Relaxed structures: Y3FeAl3Sn2

One point defect at a time was put into Y3FeAl3Sn2: Al vacancy; Y-on-Al antisite; Fe-on-Sn antisite. The perfect cell has 27 atoms. Its lattice was held, and the atoms relaxed.

A neutral Al vacancy in Y3FeAl3Sn2 (P-62m), 27-atom cell, relaxed in r2SCAN:
26
Lattice="7.2284 0 4.2854 -3.6142 6.2599 4.2854 -3.6142 -6.2599 4.2854" pbc="T T T"
Al 0.78 -1.366 2.182
Al -1.513 0 2.167
Al 0.78 1.366 2.182
Y -1.421 -2.426 4.297
Fe -0.009 0 4.285
Y 2.751 0 4.28
Y -1.421 2.426 4.297
Sn -0.009 -4.162 6.446
Sn -3.647 -2.068 6.431
Sn 3.611 -2.099 6.407
Al 0.743 -1.356 6.396
Al -1.557 0 6.391
Al 0.743 1.356 6.396
Sn -3.647 2.068 6.431
Sn 3.611 2.099 6.407
Sn -0.009 4.162 6.446
Fe 0.171 0 8.508
Y 2.757 0 8.528
Y 2.234 -3.898 8.555
Y -1.401 -2.341 8.579
Fe -7.052 0 8.638
Y -4.488 0 8.617
Y -1.401 2.341 8.579
Y 2.234 3.898 8.555
Al 0.747 -1.311 10.708
Al 0.747 1.311 10.708

A neutral Al vacancy in Y3FeAl3Sn2 (P-62m), 27-atom cell, relaxed in PBEsol:
26
Lattice="7.1464 0 4.2529 -3.5732 6.1889 4.2529 -3.5732 -6.1889 4.2529" pbc="T T T"
Al 0.781 -1.366 2.177
Al -1.512 0 2.16
Al 0.781 1.366 2.177
Y -1.414 -2.417 4.268
Fe -0.003 0 4.252
Y 2.738 0 4.256
Y -1.414 2.417 4.268
Al 0.745 -1.359 6.337
Al -1.55 0 6.337
Al 0.745 1.359 6.337
Sn 0.012 -4.138 6.394
Sn 3.565 -2.08 6.362
Sn -3.615 -2.041 6.381
Sn -3.615 2.041 6.381
Sn 3.565 2.08 6.362
Sn 0.012 4.138 6.394
Fe 0.172 0 8.434
Y 2.203 -3.853 8.499
Y -1.387 -2.321 8.5
Y -4.431 0 8.543
Y 2.732 0 8.463
Y -1.387 2.321 8.5
Y 2.203 3.853 8.499
Fe -6.968 0 8.582
Al 0.72 -1.303 10.626
Al 0.72 1.303 10.626

A neutral Y-on-Al antisite in Y3FeAl3Sn2 (P-62m), 27-atom cell, relaxed in r2SCAN:
27
Lattice="7.2284 0 4.2854 -3.6142 6.2599 4.2854 -3.6142 -6.2599 4.2854" pbc="T T T"
Al -1.56 0 2.065
Al 0.744 -1.358 2.17
Al 0.744 1.358 2.17
Y -1.424 -2.361 4.283
Fe -0.001 0 4.29
Y 2.723 0 4.279
Y -1.424 2.361 4.283
Sn -0.055 -4.102 6.411
Sn 3.629 -2.076 6.401
Al 0.757 -1.336 6.414
Al 0.757 1.336 6.414
Sn 3.629 2.076 6.401
Sn -0.055 4.102 6.411
Sn -3.621 -2.059 6.462
Al -1.554 0 6.495
Sn -3.621 2.059 6.462
Y -1.388 -2.46 8.541
Y 2.811 0 8.543
Y -1.388 2.46 8.541
Y 2.249 -3.756 8.607
Fe -7.154 0 8.585
Y -4.493 0 8.605
Fe 0.066 0 8.555
Y 2.249 3.756 8.607
Al 0.874 -1.391 10.698
Y -1.599 0 10.74
Al 0.874 1.391 10.698

A neutral Y-on-Al antisite in Y3FeAl3Sn2 (P-62m), 27-atom cell, relaxed in PBEsol:
27
Lattice="7.1464 0 4.2529 -3.5732 6.1889 4.2529 -3.5732 -6.1889 4.2529" pbc="T T T"
Al -1.555 0 2.058
Al 0.741 -1.361 2.153
Al 0.741 1.361 2.153
Y -1.418 -2.348 4.248
Y 2.705 0 4.239
Y -1.418 2.348 4.248
Fe -0.005 0 4.259
Sn -0.06 -4.061 6.363
Sn -3.574 -2.038 6.414
Sn 3.582 -2.049 6.351
Al 0.757 -1.338 6.363
Al -1.548 0 6.438
Al 0.757 1.338 6.363
Sn -3.574 2.038 6.414
Sn 3.582 2.049 6.351
Sn -0.06 4.061 6.363
Y 2.209 -3.709 8.535
Y -1.384 -2.437 8.483
Fe -7.066 0 8.508
Y -4.433 0 8.543
Fe 0.077 0 8.503
Y 2.79 0 8.482
Y -1.384 2.437 8.483
Y 2.209 3.709 8.535
Al 0.876 -1.392 10.621
Al 0.876 1.392 10.621
Y -1.565 0 10.654

A neutral Fe-on-Sn antisite in Y3FeAl3Sn2 (P-62m), 27-atom cell, spin-polarized, relaxed in r2SCAN:
{"group": "R3", "cell": {"a": 12.52, "c": 12.856}, "sites": [["Al", "9b", 0.0679, 0.8074, 0.8354], ["Al", "9b", 0.0712, 0.8252, 0.5002], ["Al", "9b", 0.0727, 0.5908, 0.8321], ["Fe", "3a", 0, 0, 0.4962], ["Fe", "9b", 0.002, 0.6628, 0.0021], ["Sn", "3a", 0, 0, 0.1675], ["Sn", "3a", 0, 0, 0.8338], ["Sn", "9b", 0.0037, 0.3294, 0.8329], ["Y", "9b", 0.191, 0.0621, 0.6575], ["Y", "9b", 0.1946, 0.0604, 0.3393], ["Y", "9b", 0.2019, 0.0713, 0.0013]]}

A neutral Fe-on-Sn antisite in Y3FeAl3Sn2 (P-62m), 27-atom cell, spin-polarized, relaxed in PBEsol:
{"group": "R3", "cell": {"a": 12.378, "c": 12.759}, "sites": [["Al", "9b", 0.0641, 0.8034, 0.5009], ["Al", "9b", 0.0707, 0.5931, 0.5008], ["Al", "9b", 0.0714, 0.8238, 0.1648], ["Fe", "3a", 0, 0, 0.1653], ["Fe", "9b", 0.0006, 0.6654, 0.6672], ["Sn", "3a", 0, 0, 0.5004], ["Sn", "3a", 0, 0, 0.8347], ["Sn", "9b", 0.0033, 0.3409, 0.1667], ["Y", "9b", 0.1946, 0.0683, 0.3243], ["Y", "9b", 0.1977, 0.0702, 0.0074], ["Y", "9b", 0.2054, 0.4611, 0.3345]]}
